Sc4Te2SeS (R3m)

Sc4Te2SeS was derived from Sc2TeS (R3m) by making a 1 + 1 superlattice of S and Se (0001) planes (on the ordered crystal's own axes).

How was it computed?
VASP relaxed the cell in r2SCAN, with PBE PAW potentials (S, Sc_sv, Se, Te), a 450 eV cutoff, Gaussian smearing of 0.1 eV. A copy was also relaxed with PBEsol (VASP) and the machine-learned potential PET-OMAD-S.

Computing times, on virtual CPUs of a shared Intel Xeon server
Method | k-points | One run
r2SCAN (VASP) | 10×10×10 | 2.3 min on 8 CPUs
PBEsol (VASP) | 10×10×10 | 2.3 min on 4 CPUs
HLE17 (VASP) | 10×10×10 | 4.4 min on 6 CPUs
PET-OMAD-S | n/a | under 1 s on 1 CPU
One run is the wall time to compute the 8-atom cell from scratch, at fixed geometry with those k-points, plus any analysis of its bands, orbitals and charges, which differs between methods.

The formation energy's elemental references include the S8 molecule. The density of states is a broadened average over interpolated bands, and can be 20% or more from the value at the Fermi level itself.

Where are the atoms?
{"space_group": "R3m (No. 160, hexagonal axes)", "abc_angstrom": [3.857, 3.857, 40.946], "angles": [90, 90, 120], "sites": [["Se", "3a", 0, 0, 0.6996], ["S", "3a", 0, 0, 0.1992], ["Sc", "3a", 0, 0, 0.5007], ["Sc", "3a", 0, 0, 0.9968], ["Sc", "3a", 0, 0, 0.4046], ["Sc", "3a", 0, 0, 0.9008], ["Te", "3a", 0, 0, 0.7863], ["Te", "3a", 0, 0, 0.2832]]}

What does the calculation predict?
Formation energy (eV/atom): r2SCAN gives −1.649, PBEsol gives −1.547, PET-OMAD-S gives −1.560
Volume per atom (Å³): r2SCAN gives 21.98, PBEsol gives 21.07, PET-OMAD-S gives 21.13
Bulk modulus (GPa): PET-OMAD-S gives 80
Density of states within 0.4 eV of E_F (states/eV per atom): r2SCAN gives 0.41, PBEsol gives 0.40

It has no band gap in r2SCAN, and the states at the Fermi level are mainly Sc d. HLE17 in the program VASP disagrees on the density of states within 0.4 eV of E_F, giving 0.59 states/eV per atom.

What is known of its stability?
At 0 K, PET-OMAD-S finds no imaginary vibration in a supercell of 32 atoms.